Relaxed structures: Ba3In2O6

Biaxial strain was applied to Ba3In2O6 in the (100) plane. Positive strain is tensile. The atoms and the rest of the lattice relaxed, so that the only stress is the imposed one.

Ba3In2O6 (I4/mmm), relaxed in PBEsol (VASP) (doubtful):
{"group": "I4/mmm", "cell": {"a": 4.198, "c": 21.623}, "sites": [["Ba", "2b", 0, 0, 0.5], ["Ba", "4e", 0, 0, 0.3174], ["In", "4e", 0, 0, 0.1025], ["O", "4e", 0, 0, 0.1987], ["O", "8g", 0, 0.5, 0.0838]]}

Ba3In2O6 (I4/mmm), -0.8% biaxial strain in the (100) plane, relaxed in PBEsol (VASP) (doubtful):
{"group": "Immm", "cell": {"a": 4.164, "b": 4.235, "c": 21.453}, "sites": [["Ba", "2c", 0, 0, 0.5], ["Ba", "4i", 0, 0, 0.3176], ["In", "4i", 0, 0, 0.1021], ["O", "4i", 0, 0, 0.1988], ["O", "4j", 0, 0.5, 0.0852], ["O", "4j", 0, 0.5, 0.4179]]}

Ba3In2O6 (I4/mmm), -1.6% biaxial strain in the (100) plane, relaxed in PBEsol (VASP) (doubtful):
{"group": "Immm", "cell": {"a": 4.13, "b": 4.271, "c": 21.28}, "sites": [["Ba", "2d", 0, 0.5, 0], ["Ba", "4j", 0, 0.5, 0.1823], ["In", "4j", 0, 0.5, 0.3984], ["O", "4i", 0, 0, 0.0806], ["O", "4i", 0, 0, 0.4137], ["O", "4j", 0, 0.5, 0.3012]]}

Ba3In2O6 (I4/mmm), -2.4% biaxial strain in the (100) plane, relaxed in PBEsol (VASP) (doubtful):
{"group": "Immm", "cell": {"a": 4.097, "b": 4.306, "c": 21.107}, "sites": [["Ba", "2d", 0, 0.5, 0], ["Ba", "4j", 0, 0.5, 0.1821], ["In", "4j", 0, 0.5, 0.3988], ["O", "4i", 0, 0, 0.0792], ["O", "4i", 0, 0, 0.4127], ["O", "4j", 0, 0.5, 0.3011]]}

Ba3In2O6 (I4/mmm), -2.4% biaxial strain in the (100) plane, other dimensions held, relaxed in PBEsol (VASP) (doubtful):
{"group": "Immm", "cell": {"a": 4.097, "b": 4.198, "c": 21.107}, "sites": [["Ba", "2c", 0, 0, 0.5], ["Ba", "4i", 0, 0, 0.3177], ["In", "4i", 0, 0, 0.1013], ["O", "4i", 0, 0, 0.199], ["O", "4j", 0, 0.5, 0.0853], ["O", "4j", 0, 0.5, 0.4191]]}
